Relaxed structures from a DFT study of W on Mg's site in MgF2 (P42/mnm)

They can include metastable forms and reference structures, such as a clean host or a free molecule. Learned potentials proposed many of the starting structures, and made any amorphous part.

A periodic cell (F52Mg25W, charge +3, atomic moments summing to 1 μB), relaxed in r2SCAN:
78
Lattice="9.2388 0 -3.0447 0 4.6194 -9.1341 4.6194 9.2388 0" pbc="T T T"
F 8.651 5.222 -10.95
Mg 6.865 7.079 -10.678
F 10.187 8.299 -10.695
F 8.341 10.114 -10.572
Mg 11.459 11.506 -10.571
F 10.065 12.91 -10.606
F 10.6 6.019 -9.154
F 6.111 6.055 -9.193
F 7.949 7.744 -9.192
F 5.6 11.264 -9.167
Mg 4.695 4.755 -9.131
F 1.466 5.805 -9.15
F 3.18 7.768 -9.133
Mg 9.335 9.142 -9.121
Mg 4.448 9.23 -9.146
F 10.628 10.609 -9.079
F 12.405 12.527 -9.148
F 7.228 12.797 -9.115
W 5.086 13.346 -9.129
Mg 9.205 4.645 -8.957
F 5.444 3.677 -7.653
F 5.583 8.456 -7.731
F 8.348 10.116 -7.688
F 12.946 10.194 -7.685
F 3.704 5.538 -7.625
Mg 6.959 6.987 -7.626
F 10.181 8.31 -7.574
F 3.675 10.165 -7.607
Mg 11.533 11.567 -7.589
F 8.286 5.522 -7.532
Mg 2.357 6.953 -7.544
Mg 7.065 11.455 -7.436
F 0.968 3.577 -7.303
F 6.003 6.063 -6.158
Mg 4.633 4.656 -6.087
F 10.617 5.993 -6.12
F 3.237 7.85 -6.075
F 7.86 7.874 -6.114
Mg 4.639 9.234 -6.127
Mg 9.284 9.225 -6.065
F 6.066 10.592 -6.052
F 7.871 3.142 -6.029
F 3.265 3.221 -6.041
Mg 9.231 4.587 -6.04
F 10.71 10.602 -6.037
F 5.528 3.759 -4.56
F 3.701 5.555 -4.588
Mg 2.319 6.924 -4.558
Mg 6.945 6.929 -4.644
Mg 11.457 6.88 -4.625
F 5.538 8.32 -4.622
F 8.369 10.168 -4.566
Mg 2.328 2.303 -4.526
Mg 6.853 2.377 -4.532
F 0.904 3.676 -4.513
F 10.171 3.678 -4.529
F 8.337 5.514 -4.539
F 10.21 8.353 -4.524
F 13.243 9.829 -4.272
Mg 4.585 9.262 -3.22
Mg 4.588 4.674 -3.074
F 6.035 6.011 -3.103
F 7.901 7.823 -3.11
F 1.373 1.393 -3.013
F 6.073 1.401 -2.996
F 3.259 3.227 -3.043
F 7.879 3.185 -3.043
Mg 9.266 4.612 -3.042
F 10.647 6.053 -3.023
F 12.61 7.782 -3.011
F 3.223 7.861 -3.008
Mg 9.254 9.258 -3.05
F 5.651 8.27 -1.825
Mg 7.053 6.838 -1.716
Mg 2.352 2.342 -1.583
F 3.715 0.918 -1.521
F 5.552 3.886 -1.475
F 3.652 5.546 -1.535

A periodic cell (F52Mg25W, charge -1, atomic moments summing to 1 μB), relaxed in r2SCAN:
78
Lattice="9.2388 0 -3.0447 0 4.6194 -9.1341 4.6194 9.2388 0" pbc="T T T"
F 12.279 12.485 -11.861
Mg 6.905 6.921 -10.653
F 10.137 8.36 -10.649
F 8.341 10.198 -10.649
F 10.073 12.924 -10.586
F 8.179 5.458 -10.513
Mg 11.437 11.469 -10.541
F 10.604 6.018 -9.181
F 1.49 6.088 -9.23
F 3.227 7.868 -9.157
Mg 9.18 4.602 -9.104
Mg 4.587 4.653 -9.12
F 5.978 6.052 -9.096
F 7.804 7.851 -9.134
Mg 9.178 9.242 -9.124
Mg 4.618 9.253 -9.128
F 6.111 10.532 -9.133
F 12.388 12.441 -9.053
F 7.859 12.458 -9.076
F 10.588 10.605 -9.033
F 5.511 3.734 -7.595
F 3.695 5.56 -7.6
F 8.343 5.579 -7.585
Mg 6.923 6.946 -7.597
Mg 11.502 6.91 -7.645
Mg 2.292 6.956 -7.645
F 5.516 8.327 -7.599
F 10.101 8.309 -7.628
F 3.681 10.129 -7.586
F 8.33 10.148 -7.572
F 12.945 10.179 -7.644
Mg 6.903 11.528 -7.618
Mg 11.537 11.566 -7.553
F 5.411 12.76 -7.427
F 3.235 3.237 -6.123
F 7.804 3.341 -6.111
Mg 4.621 4.646 -6.09
Mg 9.284 4.673 -6.075
F 6.016 6.045 -6.076
F 10.678 6.071 -6.052
F 3.198 7.838 -6.112
F 7.855 7.851 -6.084
Mg 4.61 9.24 -6.082
Mg 9.27 9.24 -6.075
F 6.056 10.596 -6.079
F 10.656 10.665 -6.049
F 8.523 1.239 -4.791
Mg 2.345 2.354 -4.619
Mg 6.979 2.381 -4.554
F 0.942 3.779 -4.567
F 5.551 3.76 -4.562
F 10.169 3.752 -4.569
F 3.699 5.536 -4.586
F 8.314 5.532 -4.569
Mg 6.951 6.953 -4.557
F 5.553 8.341 -4.597
F 10.226 8.373 -4.571
F 8.361 10.161 -4.565
Mg 11.777 7.128 -4.528
F 1.406 1.541 -3.175
F 3.215 7.887 -3.231
F 6.037 1.428 -3.074
F 3.26 3.271 -3.091
F 7.963 7.78 -3.096
Mg 4.641 9.267 -3.075
F 7.831 3.278 -3
Mg 4.633 4.669 -3.043
Mg 9.254 4.67 -3.049
F 10.656 6.032 -3.047
F 6.005 6.092 -3.023
Mg 9.285 9.231 -3.041
F 6.021 8.746 -1.797
F 3.773 0.972 -1.556
Mg 2.334 2.344 -1.61
F 5.516 3.712 -1.534
F 3.729 5.548 -1.513
Mg 6.903 7.029 -1.492
W 4.622 9.148 -0.125

A periodic cell (F52Mg25W, charge -1, atomic moments summing to 1 μB), relaxed in r2SCAN:
78
Lattice="9.2388 0 -3.0447 0 4.6194 -9.1341 4.6194 9.2388 0" pbc="T T T"
W 9.182 4.616 -12.112
Mg 6.99 6.97 -10.688
F 8.321 10.171 -10.689
Mg 11.694 11.725 -10.719
F 10.175 12.996 -10.693
F 10.178 8.394 -10.649
F 8.62 5.965 -10.425
Mg 4.639 4.648 -9.159
F 6.055 6.039 -9.179
Mg 4.625 9.277 -9.169
Mg 9.252 9.31 -9.159
F 10.658 10.707 -9.197
F 7.889 12.461 -9.189
Mg 9.252 4.654 -9.143
F 10.714 6.077 -9.074
F 3.248 7.872 -9.143
F 7.78 7.982 -9.106
F 6.052 10.64 -9.132
F 1.47 6.135 -9.043
F 12.478 12.482 -9.021
F 5.532 3.738 -7.634
F 3.765 5.578 -7.619
F 8.317 5.556 -7.606
Mg 2.346 6.985 -7.568
Mg 6.927 6.962 -7.645
F 5.509 8.345 -7.628
F 10.152 8.381 -7.636
F 3.731 10.204 -7.648
F 8.339 10.206 -7.633
F 12.936 10.153 -7.646
Mg 11.52 11.543 -7.62
Mg 6.96 11.625 -7.637
F 1.282 3.981 -7.402
F 10.592 5.994 -6.18
F 3.315 3.177 -6.052
F 7.826 3.207 -6.087
Mg 4.634 4.633 -6.104
Mg 9.204 4.6 -6.115
F 6.034 6.034 -6.111
F 3.256 7.895 -6.088
F 7.822 7.87 -6.122
Mg 4.631 9.296 -6.126
Mg 9.21 9.267 -6.12
F 6.023 10.689 -6.127
F 10.558 10.691 -6.122
F 12.71 10.007 -4.778
Mg 11.453 6.844 -4.683
Mg 2.305 2.319 -4.575
Mg 6.91 2.287 -4.572
F 0.915 3.712 -4.557
F 5.548 3.723 -4.595
F 10.158 3.732 -4.587
F 3.732 5.536 -4.582
F 8.356 5.563 -4.598
Mg 6.936 6.945 -4.59
Mg 2.323 6.958 -4.594
F 10.09 8.313 -4.624
F 5.544 8.355 -4.622
F 8.293 10.134 -4.575
F 12.398 7.721 -3.342
F 3.229 3.198 -3.055
F 7.823 3.284 -3.104
Mg 4.637 4.6 -3.075
Mg 9.255 4.644 -3.052
F 6.057 5.977 -3.099
F 10.626 6.04 -3.057
F 3.183 7.794 -3.119
F 7.831 7.853 -3.061
Mg 4.586 9.211 -3.095
Mg 9.24 9.246 -3.068
F 1.374 1.402 -3.049
F 5.943 1.475 -3.045
F 5.41 8.144 -1.718
F 3.672 5.47 -1.593
F 3.692 0.912 -1.534
Mg 2.302 2.314 -1.514
F 5.551 3.732 -1.537
Mg 6.909 6.932 -1.543

A periodic cell (F52Mg25W, charge -2, atomic moments summing to 3.6 μB), relaxed in r2SCAN:
78
Lattice="9.2388 0 -3.0447 0 4.6194 -9.1341 4.6194 9.2388 0" pbc="T T T"
F 8.31 10.053 -10.767
Mg 6.91 6.933 -10.673
Mg 11.623 11.651 -10.686
F 10.166 12.991 -10.682
F 10.174 8.381 -10.609
F 8.165 5.529 -10.466
F 8.062 12.21 -9.345
Mg 9.183 4.58 -9.164
F 5.966 6.045 -9.162
F 3.237 7.92 -9.192
Mg 4.612 9.29 -9.166
Mg 9.198 9.299 -9.166
F 6.044 10.626 -9.19
F 10.624 10.655 -9.174
Mg 4.516 4.643 -9.142
F 10.628 6 -9.093
F 7.783 7.904 -9.14
F 7.651 3.309 -9.021
F 2.181 4.527 -8.132
Mg 2.285 6.891 -7.692
Mg 6.882 6.924 -7.656
Mg 11.511 6.967 -7.657
F 12.931 10.17 -7.656
Mg 6.856 11.709 -7.688
F 5.417 3.694 -7.607
F 8.323 5.571 -7.618
F 5.511 8.341 -7.647
F 10.096 8.365 -7.643
F 3.683 10.146 -7.632
F 8.31 10.217 -7.627
Mg 11.467 11.543 -7.619
F 4.007 5.84 -7.546
F 5.092 12.415 -7.294
F 12.379 7.898 -6.163
F 3.211 3.259 -6.086
F 7.788 3.255 -6.116
Mg 4.609 4.673 -6.102
Mg 9.221 4.654 -6.136
F 6.111 5.965 -6.082
F 10.63 6.053 -6.13
F 3.17 7.888 -6.108
F 7.81 7.857 -6.135
Mg 4.612 9.259 -6.135
Mg 9.183 9.268 -6.128
F 6.14 10.503 -6.088
F 10.625 10.63 -6.097
F 10.191 3.793 -4.69
F 12.978 10.198 -4.657
Mg 2.303 2.313 -4.626
Mg 6.931 2.319 -4.591
F 0.882 3.709 -4.569
F 5.493 3.685 -4.611
F 8.366 5.541 -4.59
F 3.716 5.573 -4.577
Mg 6.955 6.926 -4.603
Mg 11.552 6.958 -4.591
F 5.487 8.265 -4.648
F 10.107 8.325 -4.64
F 8.364 10.175 -4.577
F 6.087 5.897 -3.155
F 6.019 10.614 -3.198
F 6.025 1.417 -3.098
F 3.206 3.221 -3.088
F 7.811 3.242 -3.087
Mg 9.318 4.546 -3.086
Mg 4.606 4.605 -3.084
F 10.639 6.009 -3.065
F 7.875 7.821 -3.114
F 12.372 7.849 -3.125
Mg 4.622 9.214 -3.115
Mg 9.28 9.226 -3.075
F 5.482 8.049 -1.853
F 3.781 0.951 -1.605
F 5.519 3.723 -1.56
F 3.719 5.551 -1.595
Mg 6.955 6.842 -1.619
Mg 2.274 2.293 -1.534
W 0.657 0.562 -0.157

A periodic cell (F52Mg25W, charge +3, atomic moments summing to 1 μB), relaxed in r2SCAN:
78
Lattice="9.2388 0 -3.0447 0 4.6194 -9.1341 4.6194 9.2388 0" pbc="T T T"
F 8.518 5.283 -10.875
F 10.201 8.262 -10.665
F 10.161 12.922 -10.656
Mg 6.841 7.037 -10.647
F 8.326 10.032 -10.589
Mg 11.428 11.435 -10.556
F 6.051 6.023 -9.17
F 7.943 7.689 -9.169
F 12.477 12.469 -9.188
Mg 4.675 4.62 -9.122
F 1.418 5.738 -9.094
F 10.599 6.047 -9.099
F 3.162 7.7 -9.121
Mg 4.422 9.144 -9.138
Mg 9.308 9.114 -9.099
F 10.601 10.601 -9.052
F 5.538 11.513 -9.144
F 7.853 12.413 -9.14
W 4.844 13.449 -9.127
Mg 9.235 4.636 -8.928
F 5.588 8.432 -7.731
F 12.955 10.178 -7.709
F 5.55 3.706 -7.59
F 3.692 5.477 -7.612
Mg 6.946 6.945 -7.608
F 10.209 8.312 -7.557
F 3.669 10.136 -7.638
F 8.32 10.057 -7.647
Mg 11.555 11.553 -7.583
F 8.264 5.466 -7.514
Mg 2.381 6.92 -7.5
Mg 7.171 11.56 -7.5
F 1.107 3.862 -7.416
Mg 4.685 9.263 -6.152
Mg 4.665 4.663 -6.064
F 10.611 5.969 -6.133
F 5.994 6.083 -6.112
F 3.287 7.845 -6.062
F 7.877 7.826 -6.098
Mg 9.27 9.211 -6.064
F 6.053 10.706 -6.149
F 7.899 3.1 -6.018
F 3.318 3.231 -6.011
Mg 9.229 4.558 -6.017
F 10.69 10.605 -6.036
F 3.726 5.567 -4.558
Mg 11.401 6.819 -4.623
Mg 6.955 6.921 -4.604
F 5.584 8.365 -4.626
F 8.353 10.149 -4.563
Mg 2.348 2.31 -4.547
Mg 6.85 2.363 -4.532
F 10.178 3.642 -4.513
F 0.926 3.675 -4.501
F 5.578 3.799 -4.52
F 8.32 5.471 -4.512
Mg 2.347 6.937 -4.537
F 10.208 8.334 -4.531
F 13.1 9.916 -4.366
Mg 4.6 9.274 -3.245
F 7.918 7.827 -3.102
F 1.377 1.404 -3.037
F 6.044 1.405 -2.999
F 7.884 3.119 -3.018
F 3.286 3.222 -3.035
Mg 9.249 4.547 -3.019
Mg 4.617 4.699 -3.042
F 10.614 5.996 -3.014
F 6.023 6.108 -2.989
F 12.485 7.742 -3.026
F 3.272 7.836 -2.953
Mg 9.262 9.253 -3.047
F 5.687 8.443 -1.695
Mg 2.367 2.311 -1.596
Mg 7.16 6.901 -1.622
F 3.681 0.854 -1.507
F 5.551 3.867 -1.46
F 3.646 5.531 -1.489

A periodic cell (F128Mg63W, charge +4), relaxed in r2SCAN:
192
Lattice="-9.2388 -9.2388 0 9.2388 -9.2388 0 0 -9.2388 12.1788" pbc="T T T"
F -1.365 -15.392 0
Mg -0.014 -13.879 0
Mg 4.564 -13.903 0
F -3.262 -12.487 0
F 1.391 -12.513 0
F -6.226 -10.651 0.002
F -1.455 -10.656 0.002
F 3.224 -10.681 0
F 7.83 -10.595 -0.001
Mg -0.032 -9.255 0
Mg 4.57 -9.258 0
Mg -4.621 -9.233 0
F -7.841 -8.251 0.004
F 6.085 -7.908 0
F -3.3 -7.843 0.001
F 1.344 -7.802 0
F -6.089 -6.141 0
F -1.521 -6.067 0
F 3.226 -6.039 0.001
Mg -0.198 -4.755 0
Mg 4.641 -4.683 0
F -3.226 -3.232 0
F -0.729 -17.853 1.229
Mg -2.407 -16.115 1.521
F 0.893 -14.874 1.486
F -3.731 -14.77 1.529
F -5.539 -13.012 1.475
F -0.96 -13.036 1.514
F 3.694 -12.996 1.526
Mg -2.33 -11.579 1.516
Mg 2.282 -11.569 1.509
F -3.848 -10.218 1.519
F 0.895 -10.163 1.492
F 5.551 -10.173 1.495
F -5.644 -8.399 1.523
F -0.963 -8.339 1.495
F 3.725 -8.322 1.513
Mg -2.363 -6.96 1.538
Mg 2.288 -6.932 1.506
F -3.764 -5.542 1.532
F 0.932 -5.39 1.45
F -0.946 -3.654 1.476
Mg 6.738 -11.69 1.644
Mg 2.391 -16.09 1.659
Mg -6.639 -11.555 1.729
F -8.216 -10.048 1.694
F -3.134 -17.159 2.997
F 1.32 -17.095 3.032
F -1.343 -15.407 2.999
Mg -0.015 -13.898 3.042
F -3.275 -12.468 3.02
F 1.386 -12.512 3.004
F -7.851 -12.361 2.994
F -1.438 -10.652 3.007
F 3.234 -10.674 3.003
F 7.863 -10.615 2.957
Mg 4.599 -9.253 3.039
Mg -0.026 -9.247 2.985
F -3.263 -7.824 3.039
F 1.354 -7.81 2.998
F -1.418 -5.984 2.999
F 3.197 -6.011 3.007
F 3.216 -15.277 3.149
Mg -4.628 -13.893 3.071
Mg 4.585 -13.878 3.097
Mg -4.597 -9.219 3.107
Mg -0.002 -4.603 3.051
F 5.983 -12.496 3.162
F -6.017 -10.582 3.192
Mg -0.049 -18.456 3.337
F -3.712 -14.788 4.541
F -5.564 -12.956 4.539
F -0.953 -12.998 4.53
F 8.343 -12.906 4.548
Mg -2.327 -11.567 4.534
Mg 2.293 -11.568 4.511
F 0.903 -10.164 4.475
F 5.555 -10.14 4.543
F -0.941 -8.323 4.488
F 3.711 -8.319 4.527
Mg 2.289 -6.932 4.523
F 0.908 -5.496 4.545
F 3.671 -17.571 4.591
Mg -2.339 -16.171 4.602
F 0.88 -14.809 4.565
F 5.513 -14.78 4.586
F 3.677 -12.97 4.589
Mg 6.914 -11.553 4.645
F -3.708 -10.146 4.591
Mg -2.319 -6.915 4.559
F 0.896 -19.407 4.678
F -0.961 -17.575 4.715
Mg 2.286 -16.177 4.662
Mg -6.942 -11.567 4.686
Mg -0.014 -9.251 5.94
F -6.035 -15.261 6.035
F 1.366 -12.469 6.034
F -1.392 -10.656 6.047
F 3.212 -10.644 6.023
F 1.372 -7.852 6.034
F 1.369 -21.708 6.145
F -1.397 -19.898 6.132
Mg 4.608 -18.477 6.117
F -3.25 -17.071 6.104
F 1.367 -17.096 6.145
F 5.992 -17.071 6.075
F -1.415 -15.253 6.104
F 3.2 -15.265 6.143
F 7.822 -15.249 6.074
Mg -4.633 -13.869 6.076
Mg -0.025 -13.864 6.08
Mg 4.6 -13.873 6.103
Mg 9.216 -13.862 6.098
F -3.236 -12.471 6.053
F 5.998 -12.474 6.125
Mg 4.605 -9.238 6.062
F 3.213 -19.882 6.155
Mg -0.019 -18.495 6.239
Mg -6.949 -16.172 7.517
Mg -2.321 -11.55 7.534
Mg 2.296 -11.567 7.493
F 0.9 -10.162 7.501
F -0.954 -8.33 7.465
F -0.953 -22.236 7.647
Mg -2.331 -20.809 7.645
F -3.712 -19.385 7.588
F -5.569 -17.572 7.589
Mg -2.32 -16.155 7.62
Mg 6.903 -16.169 7.577
F -8.356 -14.806 7.612
F -3.721 -14.776 7.591
F 5.523 -14.791 7.637
F 0.905 -14.739 7.634
F -5.555 -12.965 7.589
F 3.671 -12.96 7.64
F -0.898 -12.907 7.628
F -3.682 -10.139 7.636
Mg 2.296 -20.806 7.668
F 0.901 -19.406 7.704
F -0.945 -17.567 7.692
F 3.71 -17.56 7.652
Mg 2.286 -16.174 7.655
Mg -0.044 -9.212 8.843
F -6.018 -15.273 9.029
F -3.254 -12.493 9.017
F 3.223 -10.587 8.992
Mg -0.012 -23.135 9.136
Mg -4.599 -18.459 9.074
Mg 4.602 -18.491 9.141
F -7.917 -17.087 9.145
F -3.266 -17.062 9.14
Mg -4.649 -13.875 9.081
Mg 4.606 -13.895 9.109
Mg -0.006 -13.843 9.126
F 1.39 -21.752 9.174
F -3.278 -21.709 9.161
F -1.44 -19.893 9.173
F 3.234 -19.91 9.176
Mg -0.028 -18.489 9.194
F 6.107 -17.159 9.181
F 1.352 -17.051 9.181
F 7.895 -15.401 9.181
F 3.193 -15.251 9.171
F -1.418 -15.227 9.18
F 1.385 -12.364 9.183
F -1.372 -10.613 9.219
Mg -6.844 -16.087 10.517
Mg -2.498 -11.688 10.535
Mg 2.591 -11.557 10.454
F 1.032 -10.036 10.478
Mg -2.365 -16.201 10.641
F -3.763 -14.781 10.647
F 5.505 -14.772 10.65
F 0.896 -24.11 10.693
F -0.957 -22.273 10.665
F 3.696 -22.235 10.652
Mg -2.331 -20.818 10.665
Mg 2.284 -20.809 10.669
F -3.846 -19.455 10.66
F 0.894 -19.403 10.687
F 5.553 -19.411 10.684
F -5.643 -17.635 10.657
F -0.966 -17.581 10.685
F 3.725 -17.559 10.666
Mg 2.287 -16.171 10.672
Mg 6.832 -16.113 10.658
F 0.93 -14.628 10.726
F 3.694 -13.014 10.706
F -0.95 -12.897 10.702
F 8.507 -17.848 10.948
F 0.774 -11.551 12.169
W 0.23 -9.715 12.17

A periodic cell (F128Mg63W, charge +2, atomic moments summing to 1.9 μB), relaxed in r2SCAN:
192
Lattice="-9.2388 -9.2388 0 9.2388 -9.2388 0 0 -9.2388 12.1788" pbc="T T T"
F -1.349 -15.348 0.003
Mg 0.006 -13.854 -0.001
F -3.225 -12.465 0
F 1.416 -12.484 0
F 6.035 -12.44 0
F 3.242 -10.656 0
F -1.403 -10.645 -0.001
F 7.86 -10.615 -0.001
Mg -4.609 -9.233 0.001
Mg 0 -9.238 0
F -7.858 -7.861 0.001
F 6.103 -7.888 0.002
F -3.242 -7.821 0
F 1.404 -7.832 0
F -6.034 -6.037 0
F -1.416 -5.993 0
F 3.225 -6.012 0
Mg -4.619 -4.619 0
Mg -0.006 -4.623 0.001
Mg 4.62 -4.619 0
F -0.87 -17.611 1.526
Mg -2.382 -16.098 1.535
F 0.913 -14.814 1.51
F -3.727 -14.75 1.515
F -5.521 -12.955 1.51
F -0.923 -12.988 1.516
F 3.72 -12.96 1.528
Mg -6.874 -11.6 1.543
Mg -2.309 -11.551 1.516
Mg 2.312 -11.552 1.52
F -3.741 -10.161 1.516
F 0.917 -10.155 1.506
F 5.572 -10.15 1.51
F -5.566 -8.329 1.514
F -0.916 -8.322 1.506
F 3.745 -8.315 1.515
Mg -2.311 -6.924 1.52
Mg 2.31 -6.925 1.516
F -3.72 -5.517 1.528
F 0.923 -5.491 1.515
F -0.91 -3.668 1.514
Mg 2.399 -16.087 1.603
Mg 6.847 -11.633 1.601
F -8.351 -10.123 1.576
F -3.174 -17.101 3.027
F 1.383 -17.089 3.021
F -1.375 -15.306 3.027
Mg 0.002 -13.863 3.049
F -3.225 -12.463 3.029
F 1.41 -12.481 3.029
F -7.855 -12.422 3.04
F -6.051 -10.622 3.041
F -1.4 -10.643 3.025
F 3.241 -10.649 3.029
F 7.849 -10.62 3.021
Mg 0 -9.238 3.01
Mg 4.621 -9.239 3.048
F -3.239 -7.828 3.029
F 1.403 -7.835 3.025
F -1.409 -5.996 3.029
F 3.225 -6.012 3.029
F 3.231 -15.248 3.112
Mg -4.623 -13.853 3.055
Mg 4.619 -13.857 3.077
F 6.009 -12.467 3.11
Mg -4.617 -9.24 3.051
Mg 0.002 -4.616 3.051
Mg 0.017 -18.495 3.233
F -3.704 -14.773 4.55
Mg -2.309 -11.551 4.545
F 0.917 -10.155 4.519
F -0.916 -8.322 4.52
Mg 2.313 -6.926 4.545
F -0.913 -17.566 4.633
F 3.687 -17.579 4.563
Mg -2.316 -16.163 4.593
Mg 2.306 -16.172 4.614
F 0.9 -14.79 4.564
F 5.529 -14.767 4.581
F -0.915 -12.962 4.557
F -5.529 -12.947 4.558
F 3.707 -12.946 4.581
F 8.34 -12.924 4.563
Mg -6.915 -11.561 4.6
Mg 2.313 -11.552 4.553
Mg 6.933 -11.543 4.614
F -3.716 -10.153 4.561
F 5.55 -10.138 4.563
F 3.723 -8.322 4.557
Mg -2.313 -6.923 4.552
F 0.915 -5.519 4.56
F 0.924 -19.401 4.652
Mg 0.001 -9.239 6
F -1.397 -19.87 6.116
F -3.222 -17.078 6.102
F 1.392 -17.081 6.116
F -6.017 -15.259 6.067
F -1.398 -15.256 6.102
F 3.217 -15.256 6.113
Mg -4.616 -13.86 6.081
Mg 0 -13.858 6.09
Mg 4.616 -13.855 6.098
F -7.835 -12.467 6.106
F -3.217 -12.46 6.066
F 1.399 -12.46 6.077
F 6.017 -12.457 6.112
F -6.01 -10.642 6.107
F -1.392 -10.634 6.063
F 3.222 -10.637 6.077
Mg -4.619 -9.239 6.09
Mg 4.62 -9.239 6.09
F -3.228 -7.835 6.072
F 1.397 -7.846 6.063
F -1.403 -6.01 6.073
Mg 0 -4.619 6.089
Mg -0.001 -18.477 6.179
F 0.914 -10.15 7.546
F -0.923 -8.315 7.528
F -0.915 -22.197 7.619
Mg -2.312 -20.79 7.634
Mg 2.314 -20.792 7.627
F -3.722 -19.394 7.622
F -5.549 -17.578 7.616
F 3.716 -17.562 7.618
Mg -6.932 -16.173 7.565
Mg -2.312 -16.164 7.626
Mg 2.31 -16.164 7.634
Mg 6.916 -16.154 7.579
F -8.339 -14.792 7.615
F -3.706 -14.769 7.598
F 0.916 -14.754 7.622
F 5.529 -14.769 7.621
F -5.529 -12.949 7.598
F -0.9 -12.926 7.615
F 3.704 -12.942 7.629
Mg 2.316 -11.553 7.586
Mg -2.305 -11.544 7.564
F -3.687 -10.137 7.616
F 0.917 -19.394 7.659
F -0.917 -17.561 7.66
Mg -0.017 -9.222 8.947
Mg -0.001 -23.099 9.128
F 1.409 -21.72 9.15
F 3.24 -19.888 9.15
Mg -4.621 -18.476 9.131
Mg 4.618 -18.476 9.127
F -3.241 -17.067 9.15
F 6.051 -17.093 9.137
F 7.855 -15.293 9.139
F -6.007 -15.248 9.068
F -1.409 -15.235 9.15
Mg -4.618 -13.858 9.102
Mg -0.002 -13.853 9.13
Mg 4.623 -13.862 9.124
F -3.229 -12.467 9.068
F -3.224 -21.704 9.15
F -1.402 -19.881 9.154
Mg 0 -18.478 9.169
F -7.849 -17.096 9.158
F 1.401 -17.073 9.154
F 3.225 -15.252 9.15
F 1.375 -12.41 9.152
F -1.383 -10.626 9.157
F 3.174 -10.614 9.152
F 8.352 -17.591 10.602
Mg -6.845 -16.082 10.576
Mg 6.874 -16.116 10.635
Mg -2.397 -11.628 10.577
Mg 2.381 -11.617 10.645
F 0.911 -24.049 10.665
F -0.923 -22.225 10.664
F 3.721 -22.198 10.651
Mg -2.31 -20.79 10.663
Mg 2.312 -20.791 10.659
F -3.744 -19.401 10.663
F 0.917 -19.393 10.673
F 5.566 -19.387 10.664
F -5.571 -17.566 10.67
F -0.916 -17.561 10.673
F 3.742 -17.555 10.663
Mg -2.311 -16.164 10.659
Mg 2.309 -16.165 10.663
F -3.719 -14.755 10.651
F 5.521 -14.76 10.669
F 0.923 -14.728 10.663
F 3.727 -12.965 10.664
F -0.913 -12.903 10.669
F 0.868 -10.106 10.655
F -6.103 -19.827 12.177
Mg 4.611 -18.484 12.177
F 1.351 -12.37 12.177
W 0 -9.244 12.176
